Relaxed structures: HfO2

In HfO2, every O atom was replaced by S or Se. Each began in the structure of HfO2, and the atoms and the lattice relaxed within its symmetry.

HfO2 (Pnma), relaxed in optB88-vdW (CP2K):
{"group": "Pnma", "cell": {"a": 5.529, "b": 3.306, "c": 6.455}, "sites": [["Hf", "4c", 0.248, 0.25, 0.8911], ["O", "4c", 0.023, 0.75, 0.6598], ["O", "4c", 0.1401, 0.75, 0.076]]}

HfS2 (Pnma), relaxed in HSE06 (our DFT code):
{"group": "Pnma", "cell": {"a": 6.77, "b": 3.861, "c": 8.123}, "sites": [["Hf", "4c", 0.2466, 0.25, 0.8846], ["S", "4c", 0.022, 0.75, 0.6551], ["S", "4c", 0.1392, 0.75, 0.0789]]}

HfS2 (Pnma), relaxed in r2SCAN (our DFT code):
{"group": "Pnma", "cell": {"a": 6.773, "b": 3.885, "c": 8.148}, "sites": [["Hf", "4c", 0.2478, 0.25, 0.8865], ["S", "4c", 0.0201, 0.75, 0.6548], ["S", "4c", 0.139, 0.75, 0.0799]]}

HfS2 (Pnma), relaxed in HISS (our DFT code):
{"group": "Pnma", "cell": {"a": 6.734, "b": 3.884, "c": 8.119}, "sites": [["Hf", "4c", 0.2492, 0.25, 0.888], ["S", "4c", 0.0196, 0.75, 0.6549], ["S", "4c", 0.1389, 0.75, 0.0806]]}

HfS2 (Pnma), relaxed in optB88-vdW (CP2K):
{"group": "Pnma", "cell": {"a": 6.791, "b": 3.867, "c": 8.137}, "sites": [["Hf", "4c", 0.2463, 0.25, 0.8845], ["S", "4c", 0.0223, 0.75, 0.6557], ["S", "4c", 0.1393, 0.75, 0.0789]]}

HfSe2 (Pnma), relaxed in HSE06 (our DFT code):
{"group": "Pnma", "cell": {"a": 7.143, "b": 4.012, "c": 8.656}, "sites": [["Hf", "4c", 0.2482, 0.25, 0.8875], ["Se", "4c", 0.0197, 0.75, 0.6529], ["Se", "4c", 0.1384, 0.75, 0.0832]]}

HfSe2 (Pnma), relaxed in r2SCAN (our DFT code):
{"group": "Pnma", "cell": {"a": 7.128, "b": 4.058, "c": 8.696}, "sites": [["Hf", "4c", 0.2493, 0.75, 0.3912], ["Se", "4c", 0.0164, 0.75, 0.6526], ["Se", "4c", 0.1381, 0.75, 0.0851]]}

HfSe2 (Pnma), relaxed in HISS (our DFT code):
{"group": "Pnma", "cell": {"a": 7.087, "b": 4.055, "c": 8.66}, "sites": [["Hf", "4c", 0.2484, 0.75, 0.3923], ["Se", "4c", 0.0163, 0.75, 0.6527], ["Se", "4c", 0.1381, 0.75, 0.0854]]}

HfSe2 (Pnma), relaxed in optB88-vdW (CP2K):
{"group": "Pnma", "cell": {"a": 7.18, "b": 4.05, "c": 8.729}, "sites": [["Hf", "4c", 0.249, 0.25, 0.8889], ["Se", "4c", 0.0185, 0.75, 0.6531], ["Se", "4c", 0.1384, 0.75, 0.0842]]}
